Relaxed structures from a DFT study of interstitial Cu in SiO2 (P3221)

They can include metastable forms and reference structures, such as a clean host or a free molecule. Learned potentials proposed many of the starting structures, and made any amorphous part.

A periodic cell (CuO48Si24, charge +1), relaxed in r2SCAN:
73
Lattice="-4.9196 -8.521 0 -9.8392 0 0 0 0 -10.8317" pbc="T T T"
Si -3.635 -6.271 -10.826
O -12.022 -5.953 -10.189
O -7.061 -5.941 -10.15
O -9.542 -1.758 -10.197
O -4.641 -1.892 -10.128
Cu -4.575 -0.007 -9.89
O -9.557 -6.64 -9.69
O -7.108 -2.594 -9.66
O -2.135 -2.596 -9.7
O -4.624 -6.749 -9.641
Si -6.079 -6.516 -8.991
Si -11.052 -6.397 -8.996
Si -3.552 -2.41 -8.97
Si -8.555 -2.257 -9.018
O -6.655 -7.914 -8.421
O -11.462 -7.84 -8.39
O -4.094 -3.776 -8.346
O -9.093 -3.607 -8.334
O -3.516 -1.222 -7.866
O -8.424 -1.094 -7.909
O -6.021 -5.444 -7.785
O -10.975 -5.317 -7.825
Si -12.422 -8.485 -7.231
Si -5.072 -4.303 -7.155
Si -2.626 -0.016 -7.219
Si -10.003 -4.215 -7.149
O -8.533 -7.41 -6.62
O -13.357 -7.33 -6.615
O -5.958 -3.079 -6.606
O -10.928 -3.079 -6.49
O -6.571 -0.589 -6.074
O -9.063 -4.902 -6.035
O -4.168 -4.886 -5.956
O -1.684 -0.577 -6.041
Si -13.444 -6.285 -5.382
Si -8.546 -6.303 -5.428
Si -6.048 -1.972 -5.426
Si -1.149 -1.934 -5.349
O -7.06 -6.109 -4.833
O -4.598 -1.718 -4.766
O -11.986 -6.055 -4.737
O -9.518 -1.672 -4.747
O -7.062 -2.49 -4.28
O -4.602 -6.859 -4.247
O -9.518 -6.796 -4.234
O -2.142 -2.411 -4.167
Si -10.973 -6.553 -3.581
Si -6.075 -6.594 -3.649
Si -8.513 -2.255 -3.622
Si -3.629 -2.225 -3.577
O -9.074 -3.657 -3.053
O -6.622 -7.953 -2.969
O -4.149 -3.635 -2.99
O -11.485 -7.935 -2.921
O -6.012 -5.456 -2.498
O -10.899 -5.434 -2.412
O -8.415 -1.213 -2.386
O -3.62 -1.131 -2.374
Si -5.078 -4.313 -1.861
Si -9.992 -4.226 -1.856
Si -7.557 -8.515 -1.785
Si -7.499 -0.044 -1.768
O -6.04 -3.199 -1.187
O -10.923 -3.068 -1.231
O -13.355 -7.44 -1.1
O -8.448 -7.311 -1.143
O -4.156 -4.913 -0.681
O -9.028 -4.766 -0.66
O -6.543 -0.681 -0.6
O -1.741 -0.61 -0.584
Si -8.482 -6.129 -0.033
Si -6.13 -2.13 -0.007
Si -10.993 -2.004 -0.02

A periodic cell (CuO48Si24, charge +3, atomic moments summing to 1.9 μB), relaxed in r2SCAN:
73
Lattice="-4.9196 -8.521 0 -9.8392 0 0 0 0 -10.8317" pbc="T T T"
Si -8.535 -6.266 -10.82
O -7.07 -5.98 -10.193
O -4.646 -1.766 -10.165
O -9.642 -1.749 -10.177
O -11.948 -5.922 -10.143
O -4.644 -6.775 -9.789
O -2.234 -2.602 -9.652
O -7.149 -2.492 -9.736
O -9.52 -6.762 -9.643
Si -10.964 -6.522 -8.976
Si -6.122 -6.479 -9.003
Si -8.555 -2.292 -9.005
Si -3.677 -2.277 -8.985
O -6.548 -7.939 -8.472
O -11.579 -7.906 -8.431
O -9.113 -3.674 -8.427
O -4.205 -3.651 -8.346
O -8.522 -1.129 -7.898
O -3.529 -1.142 -7.856
O -10.915 -5.45 -7.777
O -5.985 -5.432 -7.817
Si -7.492 -8.514 -7.258
Si -12.495 -8.508 -7.238
Si -9.988 -4.271 -7.19
Si -5.104 -4.248 -7.147
O -8.385 -7.306 -6.669
O -13.437 -7.345 -6.625
O -10.896 -3.095 -6.571
O -6.061 -3.107 -6.53
O -6.648 -0.591 -6.068
O -1.64 -0.58 -6.083
O -4.17 -4.854 -5.987
O -8.995 -4.834 -6.043
Si -3.614 -6.257 -5.421
Si -8.478 -6.246 -5.449
Si -1.137 -1.961 -5.421
Si -6.102 -1.948 -5.395
O -11.962 -6.039 -4.846
O -7.03 -6.043 -4.767
O -4.623 -1.688 -4.791
O -9.535 -1.705 -4.745
O -9.496 -6.802 -4.312
O -2.162 -2.468 -4.276
O -4.566 -6.793 -4.22
O -7.067 -2.403 -4.176
Si -10.962 -6.545 -3.692
Si -3.631 -2.266 -3.65
Si -6.041 -6.553 -3.601
Si -8.553 -2.223 -3.576
O -4.182 -3.66 -3.061
O -11.533 -7.907 -3.027
O -9.071 -3.621 -2.972
O -6.559 -7.943 -2.941
O -10.899 -5.469 -2.491
O -5.973 -5.462 -2.405
O -3.547 -1.206 -2.416
O -8.518 -1.112 -2.365
Si -5.086 -4.232 -1.859
Si -9.98 -4.321 -1.847
Si -7.458 -0.016 -1.841
Si -2.632 -0.03 -1.835
O -10.987 -3.238 -1.178
O -6.012 -3.096 -1.198
O -13.373 -7.396 -1.069
O -8.428 -7.43 -1.11
O -9.055 -4.906 -0.666
O -4.079 -4.785 -0.69
O -1.62 -0.702 -0.664
O -6.563 -0.586 -0.643
Cu -14.673 -8.389 -0.024
Si -13.353 -6.088 -0.004
Si -1.269 -2.191 0
Si -6.081 -2 -0.016

A periodic cell (CuO48Si24, charge -1), relaxed in r2SCAN:
73
Lattice="-4.9196 -8.521 0 -9.8392 0 0 0 0 -10.8317" pbc="T T T"
Si -13.494 -6.406 -10.828
Si -11.151 -2.283 -10.822
Cu -14.459 -8.412 -10.73
Si -8.441 -6.291 -10.742
O -11.941 -6.068 -10.239
O -4.686 -1.732 -10.187
O -6.985 -6.05 -10.107
O -9.719 -1.905 -10.123
O -7.168 -2.46 -9.794
O -2.332 -2.767 -9.69
O -9.481 -6.741 -9.598
O -4.405 -6.101 -9.228
Si -10.997 -6.524 -9.05
Si -8.562 -2.296 -9.026
Si -3.721 -2.272 -9.014
Si -5.935 -6.376 -8.901
O -11.482 -7.917 -8.372
O -6.302 -7.885 -8.365
O -9.022 -3.682 -8.36
O -4.388 -3.457 -8.19
O -3.388 -1.059 -8.013
O -8.464 -1.163 -7.882
O -10.924 -5.416 -7.85
O -6.254 -5.348 -7.666
Si -7.365 -8.489 -7.31
Si -9.979 -4.291 -7.204
Si -7.519 -0.01 -7.237
Si -5.224 -4.26 -7.075
O -8.307 -7.307 -6.764
O -13.378 -7.419 -6.553
O -10.888 -3.117 -6.567
O -6.181 -3.203 -6.325
O -6.575 -0.638 -6.083
O -1.661 -0.63 -6.056
O -9.037 -4.886 -6.035
O -4.176 -4.914 -6.025
Si -8.465 -6.303 -5.518
Si -13.454 -6.293 -5.398
Si -10.97 -2.002 -5.399
Si -6.098 -1.963 -5.308
O -11.991 -6.046 -4.763
O -4.579 -1.796 -4.797
O -7.07 -6.095 -4.748
O -9.521 -1.754 -4.741
O -9.519 -6.965 -4.508
O -4.622 -6.828 -4.255
O -2.132 -2.504 -4.233
O -7.051 -2.311 -4.064
Si -10.896 -6.655 -3.729
Si -6.058 -6.563 -3.578
Si -3.608 -2.296 -3.607
Si -8.541 -2.108 -3.5
O -11.333 -8.094 -3.158
O -6.561 -7.943 -2.892
O -4.107 -3.672 -2.946
O -8.991 -3.49 -2.818
O -10.577 -5.543 -2.609
O -6.021 -5.392 -2.479
O -3.575 -1.145 -2.471
O -8.556 -0.905 -2.424
Si -12.365 -8.332 -1.899
Si -9.879 -4.364 -1.802
Si -5.057 -4.296 -1.771
Si -2.61 -0.066 -1.773
O -12.867 -6.846 -1.605
O -5.996 -3.087 -1.22
O -10.986 -3.384 -1.136
O -8.389 -7.446 -1.047
O -6.57 -0.553 -0.731
O -8.936 -4.923 -0.618
O -4.224 -4.917 -0.576
O -1.746 -0.865 -0.645
Si -6.111 -1.95 -0.086

A periodic cell (CuO48Si24, atomic moments summing to 0.6 μB), relaxed in r2SCAN:
73
Lattice="-4.9196 -8.521 0 -9.8392 0 0 0 0 -10.8317" pbc="T T T"
Cu -14.595 -8.33 -10.779
Si -13.455 -6.307 -10.827
Si -8.467 -6.279 -10.773
Si -11.093 -2.207 -10.822
O -11.942 -6.053 -10.226
O -4.659 -1.731 -10.176
O -7.009 -6.021 -10.13
O -9.649 -1.841 -10.142
O -2.268 -2.659 -9.676
O -7.131 -2.48 -9.743
O -9.488 -6.755 -9.62
O -4.472 -6.36 -9.334
Si -10.982 -6.532 -9.035
Si -8.543 -2.293 -9.009
Si -3.693 -2.279 -9.005
Si -6.024 -6.424 -8.907
O -11.499 -7.921 -8.385
O -6.448 -7.909 -8.389
O -9.045 -3.68 -8.381
O -4.296 -3.586 -8.306
O -8.462 -1.154 -7.871
O -3.474 -1.12 -7.907
O -10.924 -5.423 -7.849
O -6.179 -5.367 -7.689
Si -7.443 -8.517 -7.259
Si -9.984 -4.286 -7.206
Si -7.522 -0.001 -7.223
Si -5.159 -4.253 -7.116
O -8.357 -7.326 -6.683
O -13.384 -7.39 -6.573
O -10.904 -3.119 -6.579
O -6.085 -3.125 -6.445
O -6.585 -0.603 -6.051
O -9.032 -4.872 -6.042
O -4.145 -4.887 -6.026
O -1.658 -0.625 -6.048
Si -8.457 -6.266 -5.471
Si -13.434 -6.274 -5.406
Si -10.972 -2.007 -5.406
Si -6.074 -1.954 -5.34
O -11.96 -6.051 -4.784
O -7.029 -6.039 -4.764
O -9.513 -1.764 -4.764
O -4.58 -1.761 -4.768
O -9.465 -6.859 -4.366
O -4.586 -6.794 -4.241
O -2.127 -2.51 -4.234
O -7.046 -2.392 -4.131
Si -10.903 -6.613 -3.694
Si -6.037 -6.541 -3.59
Si -3.595 -2.291 -3.602
Si -8.534 -2.195 -3.553
O -11.357 -8.055 -3.123
O -4.11 -3.671 -2.957
O -6.559 -7.93 -2.934
O -9.028 -3.582 -2.905
O -10.752 -5.529 -2.508
O -5.993 -5.415 -2.437
O -3.536 -1.173 -2.429
O -8.51 -1.029 -2.424
Si -12.355 -8.439 -1.906
Si -9.926 -4.351 -1.81
Si -5.053 -4.275 -1.779
Si -2.591 -0.042 -1.797
O -13.059 -7.05 -1.491
O -5.992 -3.088 -1.199
O -8.387 -7.429 -1.08
O -10.964 -3.299 -1.145
O -1.658 -0.766 -0.651
O -6.595 -0.574 -0.682
O -8.974 -4.913 -0.633
O -4.172 -4.871 -0.58
Si -6.093 -1.968 -0.044

A periodic cell (CuO48Si24, charge +2, atomic moments summing to 1 μB), relaxed in r2SCAN:
73
Lattice="-4.9196 -8.521 0 -9.8392 0 0 0 0 -10.8317" pbc="T T T"
Si -3.6 -6.209 -10.82
Si -10.962 -2.058 -10.825
O -7.05 -5.953 -10.184
O -4.648 -1.885 -10.195
O -9.512 -1.816 -10.181
O -12.01 -5.86 -10.129
Cu -4.668 -0.005 -9.925
O -4.593 -6.717 -9.656
O -7.089 -2.671 -9.706
O -2.128 -2.58 -9.653
O -9.569 -6.649 -9.641
Si -6.042 -6.47 -9.011
Si -3.56 -2.365 -8.997
Si -8.519 -2.323 -9.016
Si -11.071 -6.354 -8.938
O -11.422 -7.866 -8.446
O -6.602 -7.856 -8.411
O -9.069 -3.673 -8.338
O -4.073 -3.652 -8.234
O -3.636 -0.961 -8.133
O -8.346 -1.157 -7.918
O -6.017 -5.362 -7.848
O -10.957 -5.34 -7.727
Si -12.39 -8.509 -7.256
Si -7.572 -8.447 -7.267
Si -5.09 -4.271 -7.111
Si -9.971 -4.207 -7.109
O -13.345 -7.345 -6.687
O -8.551 -7.326 -6.66
O -6.005 -3.081 -6.546
O -10.887 -3.042 -6.502
O -6.525 -0.556 -6.087
O -1.81 -0.626 -6.1
O -9.038 -4.847 -5.968
O -4.206 -4.935 -5.941
Si -13.472 -6.347 -5.407
Si -8.541 -6.275 -5.415
Si -6.062 -1.944 -5.395
Si -1.16 -1.908 -5.357
O -12.015 -6.13 -4.76
O -7.047 -6.131 -4.842
O -4.593 -1.727 -4.766
O -9.553 -1.569 -4.719
O -4.634 -6.965 -4.287
O -9.512 -6.804 -4.238
O -7.094 -2.402 -4.245
O -2.127 -2.401 -4.166
Si -10.981 -6.585 -3.611
Si -6.079 -6.621 -3.65
Si -3.62 -2.253 -3.59
Si -8.551 -2.183 -3.598
O -9.118 -3.596 -3.06
O -4.112 -3.68 -3.03
O -11.44 -7.972 -2.915
O -6.723 -7.902 -2.901
O -5.966 -5.482 -2.511
O -10.926 -5.443 -2.463
O -8.424 -1.182 -2.321
O -3.63 -1.199 -2.348
Si -10.011 -4.255 -1.894
Si -5.051 -4.322 -1.896
Si -2.651 -0.081 -1.737
Si -7.468 -0.021 -1.749
O -6.04 -3.191 -1.278
O -10.937 -3.16 -1.164
O -13.263 -7.372 -1.088
O -8.558 -7.566 -0.876
O -9.002 -4.876 -0.764
O -4.155 -4.86 -0.665
O -6.501 -0.665 -0.558
O -1.688 -0.671 -0.588
Si -6.151 -2.179 -0.065
Si -8.483 -6.165 -0.006

A periodic cell (CuO48Si24, charge +1), relaxed in r2SCAN:
73
Lattice="-4.9196 -8.521 0 -9.8392 0 0 0 0 -10.8317" pbc="T T T"
Si -8.494 -6.21 -10.822
Si -6.114 -1.995 -10.813
O -11.94 -6.037 -10.284
O -7.013 -6.019 -10.172
O -9.564 -1.718 -10.23
O -4.668 -1.738 -10.151
O -4.521 -6.807 -9.694
O -2.161 -2.446 -9.728
O -9.481 -6.674 -9.623
O -7.131 -2.522 -9.649
Si -5.974 -6.59 -9.07
Si -10.987 -6.497 -9.067
Si -8.587 -2.165 -9.052
Si -3.597 -2.216 -9.048
O -11.494 -7.871 -8.4
O -6.532 -7.917 -8.369
O -4.038 -3.635 -8.408
O -9.135 -3.555 -8.321
O -5.852 -5.431 -7.877
O -11.03 -5.345 -7.917
Cu -7.55 -4.56 -7.862
O -8.498 -1.064 -7.892
O -3.52 -1.12 -7.863
Si -12.425 -8.493 -7.235
Si -7.514 -8.496 -7.214
Si -10.165 -4.217 -7.191
Si -4.894 -4.248 -7.208
O -13.34 -7.361 -6.551
O -8.444 -7.306 -6.633
O -5.93 -3.167 -6.592
O -11.067 -3.068 -6.558
O -9.158 -4.866 -6.082
O -6.57 -0.658 -6.116
O -3.995 -4.857 -6.043
O -1.695 -0.561 -6.009
Si -13.398 -6.262 -5.371
Si -8.55 -6.237 -5.421
Si -6.042 -2.013 -5.433
Si -1.183 -1.95 -5.372
O -7.08 -5.933 -4.829
O -9.518 -1.797 -4.819
O -4.589 -1.759 -4.795
O -11.949 -6.041 -4.717
O -4.632 -6.718 -4.261
O -7.06 -2.527 -4.294
O -9.497 -6.782 -4.244
O -2.138 -2.438 -4.171
Si -10.944 -6.559 -3.561
Si -6.102 -6.471 -3.642
Si -8.518 -2.288 -3.641
Si -3.625 -2.231 -3.581
O -11.462 -7.959 -2.96
O -6.671 -7.855 -3.041
O -9.036 -3.674 -2.998
O -4.151 -3.621 -2.961
O -6.036 -5.379 -2.453
O -8.462 -1.164 -2.482
O -10.858 -5.456 -2.386
O -3.612 -1.099 -2.427
Si -7.564 -8.47 -1.842
Si -9.955 -4.255 -1.8
Si -5.091 -4.245 -1.804
Si -7.538 -0.019 -1.826
O -13.393 -7.358 -1.249
O -8.463 -7.316 -1.16
O -10.912 -3.095 -1.213
O -6.023 -3.103 -1.148
O -1.673 -0.566 -0.703
O -4.159 -4.873 -0.638
O -9.005 -4.804 -0.6
O -6.673 -0.617 -0.596
Si -13.413 -6.26 -0.068
Si -1.172 -1.958 -0.074

A periodic cell (CuO48Si24, charge +1), relaxed in r2SCAN:
73
Lattice="-4.9196 -8.521 0 -9.8392 0 0 0 0 -10.8317" pbc="T T T"
Si -8.522 -6.265 -10.816
O -7.055 -5.992 -10.196
O -11.926 -5.915 -10.164
O -9.629 -1.843 -10.196
O -4.643 -1.77 -10.177
O -4.588 -6.673 -9.708
O -2.232 -2.629 -9.652
O -7.125 -2.508 -9.721
O -9.506 -6.757 -9.634
Si -10.963 -6.508 -8.991
Si -6.073 -6.476 -9.013
Si -8.554 -2.3 -9.023
Si -3.67 -2.282 -8.995
O -11.567 -7.892 -8.432
O -6.535 -7.914 -8.438
O -9.064 -3.677 -8.38
O -4.208 -3.645 -8.338
O -8.515 -1.121 -7.923
O -3.517 -1.126 -7.883
O -10.903 -5.437 -7.788
O -6.029 -5.414 -7.815
Si -12.498 -8.502 -7.254
Si -7.49 -8.504 -7.256
Si -9.974 -4.271 -7.175
Si -5.119 -4.254 -7.152
O -8.404 -7.324 -6.651
O -13.44 -7.351 -6.627
O -10.904 -3.103 -6.574
O -6.076 -3.113 -6.541
O -6.656 -0.6 -6.083
O -1.653 -0.592 -6.077
O -9.017 -4.855 -6.012
O -4.175 -4.868 -5.996
Si -8.484 -6.264 -5.433
Si -3.62 -6.27 -5.421
Si -6.109 -1.958 -5.407
Si -1.144 -1.974 -5.419
O -11.969 -6.059 -4.841
O -7.036 -6.054 -4.754
O -9.532 -1.726 -4.761
O -4.625 -1.709 -4.823
O -9.497 -6.822 -4.3
O -2.163 -2.467 -4.264
O -4.571 -6.793 -4.218
O -7.069 -2.426 -4.192
Si -10.962 -6.567 -3.687
Si -3.638 -2.246 -3.663
Si -6.037 -6.551 -3.587
Si -8.546 -2.219 -3.584
O -4.18 -3.637 -3.051
O -11.506 -7.936 -3.022
O -9.062 -3.609 -2.954
O -6.556 -7.933 -2.921
O -10.892 -5.472 -2.501
O -3.58 -1.16 -2.458
O -5.97 -5.443 -2.406
O -8.509 -1.094 -2.404
Si -12.411 -8.502 -1.827
Si -9.985 -4.322 -1.843
Si -5.075 -4.227 -1.848
Si -2.635 -0.035 -1.818
O -11.007 -3.252 -1.185
O -6.018 -3.09 -1.203
O -8.441 -7.418 -1.116
O -13.319 -7.31 -1.133
O -9.055 -4.904 -0.659
O -4.08 -4.766 -0.677
O -1.701 -0.741 -0.651
O -6.59 -0.588 -0.637
Cu -4.864 -8.396 -0.006
Si -13.361 -6.103 -0.006
Si -1.262 -2.187 -0.004
Si -6.088 -1.995 -0.018

A periodic cell (CuO48Si24, atomic moments summing to 0.6 μB), relaxed in r2SCAN:
73
Lattice="-4.9196 -8.521 0 -9.8392 0 0 0 0 -10.8317" pbc="T T T"
Si -6.026 -1.892 -10.755
O -11.999 -6.092 -10.301
O -7.085 -5.991 -10.188
O -9.53 -1.717 -10.196
O -4.575 -1.649 -10.107
O -9.536 -6.76 -9.686
O -4.626 -6.735 -9.681
O -2.136 -2.457 -9.684
O -7.065 -2.447 -9.643
Si -11.024 -6.554 -9.104
Si -6.079 -6.495 -9.028
Si -8.543 -2.232 -9.026
Si -3.571 -2.229 -8.992
O -11.543 -7.909 -8.404
O -6.592 -7.88 -8.381
O -9.09 -3.619 -8.403
O -4.145 -3.622 -8.419
O -11.019 -5.396 -7.985
O -6.004 -5.382 -7.855
O -8.503 -1.115 -7.854
O -3.48 -1.166 -7.782
Si -10.101 -4.26 -7.315
Si -12.472 -8.501 -7.223
Si -7.479 -8.512 -7.187
Si -5.084 -4.207 -7.244
O -11.131 -3.155 -6.739
O -13.403 -7.332 -6.582
O -6.021 -3.07 -6.596
O -8.424 -7.382 -6.541
O -9.24 -4.917 -6.12
O -4.125 -4.796 -6.076
O -6.61 -0.577 -6.057
O -1.581 -0.614 -6.05
Si -10.999 -2.096 -5.524
Si -8.635 -6.23 -5.433
Si -3.634 -6.184 -5.448
Si -6.085 -1.964 -5.409
O -9.453 -2.133 -5.071
O -7.209 -5.852 -4.768
O -4.595 -1.73 -4.818
O -12.063 -6.021 -4.708
O -9.599 -6.782 -4.261
O -4.752 -6.634 -4.321
O -2.132 -2.496 -4.295
O -7.041 -2.462 -4.22
Cu -9.471 -0.089 -3.913
Si -3.589 -2.22 -3.656
Si -11.034 -6.538 -3.565
Si -6.204 -6.318 -3.617
Si -8.541 -2.19 -3.604
O -6.607 -7.755 -2.979
O -9.106 -3.624 -3.022
O -4.114 -3.586 -2.979
O -11.541 -7.93 -2.922
O -6.073 -5.229 -2.455
O -3.5 -1.081 -2.511
O -10.935 -5.41 -2.419
O -8.195 -1.453 -2.104
Si -7.524 -8.462 -1.823
Si -9.995 -4.228 -1.831
Si -5.053 -4.157 -1.797
Si -7.485 -0.059 -1.707
O -13.456 -7.453 -1.187
O -8.465 -7.327 -1.185
O -10.936 -3.087 -1.177
O -5.895 -2.986 -1.104
O -4.141 -4.903 -0.697
O -1.654 -0.571 -0.681
O -9.062 -4.836 -0.648
O -6.487 -0.452 -0.491
Si -3.644 -6.293 -0.054
Si -8.543 -6.218 -0.008
Si -1.139 -1.96 -0.024

A periodic cell (CuO48Si24, atomic moments summing to 0.6 μB), relaxed in r2SCAN:
73
Lattice="-4.9196 -8.521 0 -9.8392 0 0 0 0 -10.8317" pbc="T T T"
Si -8.534 -6.231 -10.829
Si -3.646 -6.194 -10.807
Si -6.083 -1.981 -10.821
O -11.993 -5.978 -10.236
O -7.076 -6.006 -10.179
O -4.608 -1.771 -10.195
O -9.523 -1.73 -10.189
O -2.115 -2.584 -9.797
O -9.542 -6.716 -9.66
O -7.075 -2.51 -9.656
O -4.603 -6.666 -9.597
Si -11.024 -6.509 -9.06
Si -3.549 -2.338 -9.113
Si -6.083 -6.478 -8.995
Si -8.534 -2.251 -9.023
O -4.024 -3.764 -8.519
O -11.551 -7.891 -8.427
O -6.585 -7.871 -8.366
O -9.086 -3.642 -8.388
O -11.004 -5.391 -7.883
O -3.4 -1.271 -7.913
O -6.028 -5.341 -7.837
O -8.461 -1.147 -7.848
Si -10.034 -4.288 -7.25
Si -4.975 -4.227 -7.298
Si -12.441 -8.509 -7.221
Si -2.554 -0.088 -7.239
O -5.778 -2.927 -6.78
O -8.505 -7.552 -6.58
O -13.393 -7.36 -6.598
O -10.858 -3.157 -6.474
O -9.064 -5.046 -6.154
O -4.11 -4.85 -6.087
O -1.589 -0.638 -6.068
O -6.56 -0.545 -6.06
Cu -7.608 -3.696 -5.805
Si -8.587 -6.441 -5.431
Si -3.618 -6.242 -5.437
Si -6.102 -1.966 -5.386
Si -10.92 -1.989 -5.348
O -4.554 -1.785 -4.857
O -7.14 -6.09 -4.798
O -12.006 -6.004 -4.779
O -9.466 -1.705 -4.707
O -9.597 -6.871 -4.267
O -4.642 -6.723 -4.283
O -2.108 -2.453 -4.195
O -6.863 -2.022 -3.875
Si -11.029 -6.517 -3.6
Si -6.092 -6.51 -3.621
Si -3.611 -2.233 -3.634
Si -8.443 -2.149 -3.517
O -6.602 -7.884 -2.964
O -8.88 -3.621 -2.982
O -4.139 -3.611 -2.972
O -11.621 -7.822 -2.888
O -6.04 -5.353 -2.495
O -10.838 -5.34 -2.517
O -3.579 -1.104 -2.467
O -8.61 -1.087 -2.298
Si -9.892 -4.215 -1.863
Si -7.551 -8.502 -1.809
Si -5.101 -4.216 -1.827
Si -12.526 -8.484 -1.725
O -10.821 -3.034 -1.285
O -8.476 -7.347 -1.164
O -6.038 -3.086 -1.165
O -13.474 -7.348 -1.094
O -4.179 -4.836 -0.652
O -9.039 -4.843 -0.641
O -6.625 -0.585 -0.594
O -1.696 -0.593 -0.642
Si -10.946 -1.98 -0.073

A periodic cell (CuO48Si24, charge -1), relaxed in r2SCAN:
73
Lattice="-4.9196 -8.521 0 -9.8392 0 0 0 0 -10.8317" pbc="T T T"
Si -8.469 -6.277 -10.75
O -11.981 -6.1 -10.244
O -9.713 -1.923 -10.17
O -4.689 -1.729 -10.209
O -7.024 -5.99 -10.109
O -7.169 -2.45 -9.786
O -2.331 -2.731 -9.683
O -9.508 -6.755 -9.616
O -4.436 -6.109 -9.235
Si -11.022 -6.533 -9.06
Si -8.579 -2.29 -9.047
Si -3.739 -2.27 -9.023
Si -5.971 -6.373 -8.919
O -11.495 -7.919 -8.36
O -6.376 -7.883 -8.414
O -9.036 -3.674 -8.372
O -4.4 -3.481 -8.233
O -3.442 -1.069 -7.994
O -10.942 -5.409 -7.875
O -8.505 -1.145 -7.912
O -6.264 -5.36 -7.66
Si -7.404 -8.489 -7.326
Si -9.995 -4.289 -7.221
Si -7.56 -0.006 -7.246
Si -5.23 -4.26 -7.096
O -8.34 -7.314 -6.757
O -13.424 -7.409 -6.577
O -10.906 -3.121 -6.576
O -6.172 -3.18 -6.36
O -9.053 -4.883 -6.052
O -6.644 -0.637 -6.073
O -1.664 -0.624 -6.092
O -4.179 -4.898 -6.036
Si -8.475 -6.292 -5.523
Si -3.63 -6.286 -5.417
Si -1.156 -1.996 -5.419
Si -6.132 -1.961 -5.318
O -11.995 -6.065 -4.798
O -7.072 -6.076 -4.77
O -4.624 -1.763 -4.786
O -9.553 -1.744 -4.746
O -9.511 -6.942 -4.486
O -4.627 -6.811 -4.26
O -2.172 -2.487 -4.262
O -7.089 -2.353 -4.088
Si -10.912 -6.657 -3.743
Si -6.068 -6.552 -3.594
Si -3.639 -2.28 -3.616
Si -8.572 -2.121 -3.514
O -11.344 -8.101 -3.175
O -4.134 -3.66 -2.96
O -6.581 -7.939 -2.926
O -9.042 -3.496 -2.832
O -10.639 -5.541 -2.617
O -6.036 -5.391 -2.484
O -3.585 -1.142 -2.466
O -8.56 -0.922 -2.433
Si -12.372 -8.344 -1.916
Si -9.934 -4.365 -1.814
Si -5.074 -4.29 -1.779
Si -2.616 -0.053 -1.79
O -12.889 -6.87 -1.611
O -11.042 -3.382 -1.153
O -6.019 -3.086 -1.226
O -8.382 -7.431 -1.056
O -1.733 -0.849 -0.665
O -6.592 -0.552 -0.732
O -8.994 -4.921 -0.627
O -4.229 -4.907 -0.589
Si -6.123 -1.948 -0.091
Cu -14.632 -8.347 -0.005
Si -13.54 -6.413 -0.009
Si -1.32 -2.279 -0.003

A periodic cell (CuO48Si24, charge -1), relaxed in r2SCAN:
73
Lattice="-4.9196 -8.521 0 -9.8392 0 0 0 0 -10.8317" pbc="T T T"
Si -8.655 -6.335 -10.754
Si -13.39 -6.262 -10.735
O -7.044 -6.185 -10.276
O -4.769 -1.941 -10.182
O -9.627 -1.644 -10.206
O -11.957 -5.941 -10.096
O -2.235 -2.495 -9.764
O -7.266 -2.645 -9.692
O -4.578 -6.753 -9.594
Si -6.097 -6.555 -9.052
O -9.251 -5.956 -9.136
Si -3.659 -2.312 -9.05
Si -10.809 -6.391 -8.989
Si -8.67 -2.184 -9.019
O -11.247 -7.862 -8.369
O -4.129 -3.685 -8.36
O -6.564 -7.932 -8.336
O -9.356 -3.376 -8.227
O -8.364 -0.984 -7.996
O -6.057 -5.401 -7.897
O -3.58 -1.154 -7.929
O -11.173 -5.365 -7.72
Si -12.306 -8.436 -7.3
Si -5.118 -4.282 -7.228
Si -2.634 -0.039 -7.234
Si -10.146 -4.274 -7.146
O -13.236 -7.266 -6.706
O -8.498 -7.453 -6.552
O -6.038 -3.101 -6.614
O -11.102 -3.254 -6.326
O -9.059 -4.906 -6.111
O -1.722 -0.69 -6.072
O -6.591 -0.604 -6.066
O -4.216 -4.87 -6.024
Si -13.421 -6.248 -5.48
Si -8.557 -6.283 -5.444
Si -6.083 -1.995 -5.436
Si -1.216 -2.017 -5.316
O -7.09 -6.065 -4.799
O -9.548 -1.785 -4.787
O -4.619 -1.792 -4.792
O -12.036 -5.974 -4.71
O -4.605 -6.913 -4.427
O -9.581 -6.761 -4.288
O -7.078 -2.48 -4.256
O -2.169 -2.38 -4.069
Si -6.028 -6.645 -3.723
Si -11.001 -6.499 -3.584
Si -8.548 -2.278 -3.622
Si -3.67 -2.171 -3.535
O -6.485 -8.078 -3.142
O -9.031 -3.657 -2.959
O -11.526 -7.897 -2.944
O -4.166 -3.546 -2.866
O -5.826 -5.546 -2.563
O -8.507 -1.131 -2.475
O -10.917 -5.386 -2.428
O -3.684 -0.973 -2.45
Si -7.518 -8.388 -1.915
Si -5.059 -4.37 -1.806
Si -9.956 -4.264 -1.761
Si -7.548 -0.031 -1.81
O -8.164 -6.997 -1.519
O -10.906 -3.064 -1.215
O -6.14 -3.361 -1.145
O -13.308 -7.432 -1.035
O -6.616 -0.819 -0.705
O -1.778 -0.578 -0.702
O -4.106 -4.929 -0.633
O -9.071 -4.837 -0.573
Si -1.217 -1.945 -0.068
Cu -10.084 -8.048 -0.032
Si -6.217 -2.248 0.001
